Relaxed structures: Rb2TeS

In Rb2TeS, one Te atom in 9 (site 3 of 3) was replaced by Br or Bi. All runs used one cell of 36 atoms, in which the atoms and the lattice relaxed.

Rb2TeS (P3), relaxed in PBE (Quantum ESPRESSO):
{"group": "P3", "cell": {"a": 9.623, "c": 6.413}, "sites": [["Rb", "3d", 0.0008, 0.3579, 0.4957], ["Rb", "3d", 0.0023, 0.6935, 0.0145], ["S", "1a", 0, 0, 0.2871], ["S", "1b", "1/3", "2/3", 0.2027], ["S", "1c", "2/3", "1/3", 0.8024], ["Te", "1a", 0, 0, 0.673], ["Te", "1b", "1/3", "2/3", 0.8145], ["Te", "1c", "2/3", "1/3", 0.1898]]}

Br substituting for Te (site 3 of 3) in Rb2TeS (P3), 1 in 9, relaxed in PBE (Quantum ESPRESSO):
{"group": "R3", "cell": {"a": 16.459, "c": 19.51}, "sites": [["Br", "3a", 0, 0, 0.2457], ["Rb", "9b", 0.091, 0.8823, 0.1624], ["Rb", "9b", 0.098, 0.8746, 0.8345], ["Rb", "9b", 0.098, 0.8737, 0.5103], ["Rb", "9b", 0.2029, 0.0883, 0.3386], ["Rb", "9b", 0.2048, 0.4371, 0.3303], ["Rb", "9b", 0.205, 0.4385, 0.6577], ["S", "3a", 0, 0, 0.0471], ["S", "3a", 0, 0, 0.4557], ["S", "3a", 0, 0, 0.736], ["S", "9b", 0.0005, 0.6748, 0.2645], ["S", "9b", 0.0088, 0.341, 0.9023], ["Te", "3a", 0, 0, 0.5945], ["Te", "3a", 0, 0, 0.9185], ["Te", "9b", 0.0005, 0.3366, 0.7755], ["Te", "9b", 0.0049, 0.6696, 0.0581]]}

Bi substituting for Te (site 3 of 3) in Rb2TeS (P3), 1 in 9, spin-polarized, relaxed in PBE (Quantum ESPRESSO):
{"group": "R3", "cell": {"a": 16.736, "c": 19.212}, "sites": [["Bi", "3a", 0, 0, 0.2712], ["Rb", "9b", 0.093, 0.8819, 0.8333], ["Rb", "9b", 0.0948, 0.8823, 0.5001], ["Rb", "9b", 0.0972, 0.878, 0.1677], ["Rb", "9b", 0.2008, 0.4271, 0.9934], ["Rb", "9b", 0.2054, 0.4338, 0.6624], ["Rb", "9b", 0.2055, 0.4349, 0.3279], ["S", "3a", 0, 0, 0.0696], ["S", "3a", 0, 0, 0.4048], ["S", "3a", 0, 0, 0.7341], ["S", "9b", 0.001, 0.3362, 0.2375], ["S", "9b", 0.0013, 0.6677, 0.5989], ["Te", "3a", 0, 0, 0.6045], ["Te", "3a", 0, 0, 0.9402], ["Te", "9b", 0.0001, 0.3318, 0.7754], ["Te", "9b", 0.0011, 0.6672, 0.3951]]}
